Relaxed structures: K2AsHF6

One point defect at a time was put into K2AsHF6: F vacancy (site 2 of 6); K vacancy (6-fold site). The perfect cell has 30 atoms. Its lattice was held, and the atoms relaxed.

A neutral F vacancy (site 2 of 6) in K2AsHF6 (P1), 30-atom cell, spin-polarized, relaxed in HSE06:
29
Lattice="0.2954 -4.3946 5.8319 7.2829 -2.2765 -5.4225 6.9599 6.6191 -0.104" pbc="T T T"
F 12.377 2.521 -4.604
F 6.544 -0.246 -3.773
As 9.636 -0.035 -3.731
F 4.386 -1.24 -2.868
F 9.842 1.183 -2.165
K 7.384 2.572 -2.077
K 12.18 2.554 -2.031
F 11.18 -2.269 -0.425
F 8.238 4.097 -0.163
F 6.178 -2.543 -0.007
K 4.833 -0.253 -0.001
F 2.384 1.074 0.121
K 9.716 -0.182 0.16
F 7.257 1.058 0.264
F 12.087 1.109 0.338
H 11.936 -2.1 0.404
H 7.157 -2.229 0.58
H 2.219 -2.141 0.557
F 3.047 -1.76 1.147
F 8.026 -1.914 1.153
As 7.204 2.34 1.7
F 8.939 2.092 1.834
As 5.129 -4.28 1.908
F 4.077 1.866 1.869
F 6.886 0.989 2.806
F 7.381 3.465 3.307
F 5.351 -3.225 3.565
K 2.864 -1.944 3.723
K 7.17 1.974 5.535

A neutral F vacancy (site 2 of 6) in K2AsHF6 (P1), 30-atom cell, spin-polarized, relaxed in PBEsol:
29
Lattice="0.292 -4.1731 5.6663 7.3308 -2.197 -5.2996 7.0491 6.3767 -0.0403" pbc="T T T"
F 12.614 2.303 -4.49
As 9.718 0.097 -3.693
F 6.589 -0.27 -3.647
F 4.433 -1.239 -2.702
F 9.906 1.328 -2.126
K 7.41 2.551 -2.035
K 12.28 2.553 -1.968
F 11.249 -2.139 -0.376
K 4.877 -0.146 -0.009
K 9.797 -0.081 0.136
F 2.381 1.034 0.081
F 8.227 3.888 0.051
F 6.144 -2.481 0.194
F 7.328 1.014 0.221
F 12.2 1.069 0.309
H 12.083 -2.024 0.397
H 2.261 -2.144 0.538
H 7.242 -2.205 0.628
F 3.185 -1.804 0.974
F 8.198 -1.927 1.061
As 7.278 2.331 1.673
As 5.154 -4.047 1.826
F 4.061 1.73 1.938
F 9.03 2.025 1.863
F 6.956 0.967 2.85
F 7.466 3.545 3.237
F 5.381 -2.894 3.44
K 2.876 -1.771 3.546
K 7.252 2.024 5.433

A neutral F vacancy (site 2 of 6) in K2AsHF6 (P1), 30-atom cell, spin-polarized, relaxed in r2SCAN:
29
Lattice="0.2787 -4.2439 5.6849 7.3334 -2.1293 -5.2572 7.072 6.4156 -0.1092" pbc="T T T"
F 12.585 2.459 -4.522
F 6.573 -0.151 -3.63
As 9.721 0.084 -3.603
F 4.44 -1.193 -2.73
F 9.914 1.344 -2.074
K 7.392 2.553 -2.057
K 12.276 2.581 -1.985
F 11.289 -2.116 -0.44
F 8.276 3.933 -0.065
K 4.907 -0.155 0.032
F 6.172 -2.454 0.137
F 2.442 1.001 0.106
K 9.849 -0.07 0.201
F 7.378 1.007 0.221
F 12.253 1.095 0.303
H 12.087 -1.972 0.356
H 2.256 -2.117 0.536
H 7.255 -2.167 0.596
F 8.187 -1.886 1.047
F 3.144 -1.763 1.008
As 7.268 2.317 1.643
F 9.013 2.079 1.837
As 5.129 -4.065 1.864
F 4.113 1.833 1.879
F 6.965 0.956 2.781
F 7.435 3.486 3.232
F 5.336 -2.971 3.506
K 2.814 -1.859 3.581
K 7.292 1.98 5.419

A neutral K vacancy (6-fold site) in K2AsHF6 (P1), 30-atom cell, spin-polarized, relaxed in HSE06:
29
Lattice="0.2954 -4.3946 5.8319 7.2829 -2.2765 -5.4225 6.9599 6.6191 -0.104" pbc="T T T"
As 9.553 0.003 -3.823
F 6.481 -0.296 -3.716
F 9.097 -1.463 -2.92
F 9.448 0.935 -2.184
K 7.352 2.849 -1.764
F 5.555 4.253 -0.35
K 4.726 -0.319 -0.161
F 2.487 1.044 0.044
F 8.529 4.341 -0.003
F 10.862 -2.451 0.109
K 9.737 -0.117 0.152
F 6.934 1.066 0.293
F 11.985 1.383 0.338
F 6.133 -2.841 0.564
H 2.484 -2.296 0.607
H 7.307 -2.166 1.061
F 3.548 -2.235 1.233
F 8.06 -1.695 1.431
F 8.816 1.945 1.67
As 5.215 -4.002 1.766
As 7.105 2.317 1.804
F 3.97 2.017 1.887
F 6.793 0.95 2.865
F 4.463 -5.122 2.956
F 5.478 -2.816 3.138
F 7.591 3.295 3.369
K 2.722 -1.712 3.666
H 4.779 -0.166 5.519
K 7.222 2.058 5.647

A neutral K vacancy (6-fold site) in K2AsHF6 (P1), 30-atom cell, spin-polarized, relaxed in PBEsol:
29
Lattice="0.292 -4.1731 5.6663 7.3308 -2.197 -5.2996 7.0491 6.3767 -0.0403" pbc="T T T"
As 9.689 0.065 -3.722
F 6.539 -0.229 -3.586
F 9.268 -1.343 -2.632
F 9.721 1.154 -2.157
K 7.438 2.745 -1.795
K 4.771 -0.207 -0.152
F 5.636 4.039 -0.213
K 9.853 -0.093 0.091
F 2.431 0.913 0.062
F 8.535 4.108 0.129
F 7.044 1.017 0.235
F 10.964 -2.475 0.28
F 12.088 1.382 0.319
F 6.186 -2.508 0.418
H 2.437 -2.341 0.573
H 7.368 -2.037 0.906
F 3.594 -2.3 1.138
F 8.217 -1.684 1.304
As 5.232 -3.717 1.684
F 8.895 1.825 1.742
F 4.084 1.915 1.791
As 7.173 2.279 1.758
F 4.415 -4.807 2.883
F 6.768 0.931 2.859
F 5.45 -2.485 3.082
F 7.621 3.325 3.321
K 2.735 -1.627 3.572
H 4.861 -0.219 5.532
K 7.243 2.092 5.565

A neutral K vacancy (6-fold site) in K2AsHF6 (P1), 30-atom cell, spin-polarized, relaxed in r2SCAN:
29
Lattice="0.2787 -4.2439 5.6849 7.3334 -2.1293 -5.2572 7.072 6.4156 -0.1092" pbc="T T T"
As 9.65 0.069 -3.753
F 6.53 -0.147 -3.553
F 9.206 -1.357 -2.748
F 9.654 1.078 -2.148
K 7.449 2.75 -1.767
F 5.628 4.048 -0.321
K 4.838 -0.196 -0.153
K 6.979 6.271 -0.119
F 2.469 0.887 -0.009
F 8.538 4.177 0.1
F 10.957 -2.402 0.227
K 9.872 -0.024 0.172
F 7.156 1.017 0.279
F 12.187 1.372 0.291
F 6.17 -2.593 0.488
H 2.435 -2.242 0.583
H 7.39 -2.036 0.963
F 3.581 -2.168 1.094
F 8.195 -1.639 1.334
As 5.227 -3.758 1.702
F 4.029 1.89 1.74
F 8.926 1.982 1.773
As 7.19 2.312 1.787
F 4.456 -4.88 2.889
F 6.866 0.945 2.862
F 5.426 -2.539 3.079
F 7.567 3.342 3.347
K 2.716 -1.687 3.535
H 4.846 -0.246 5.435
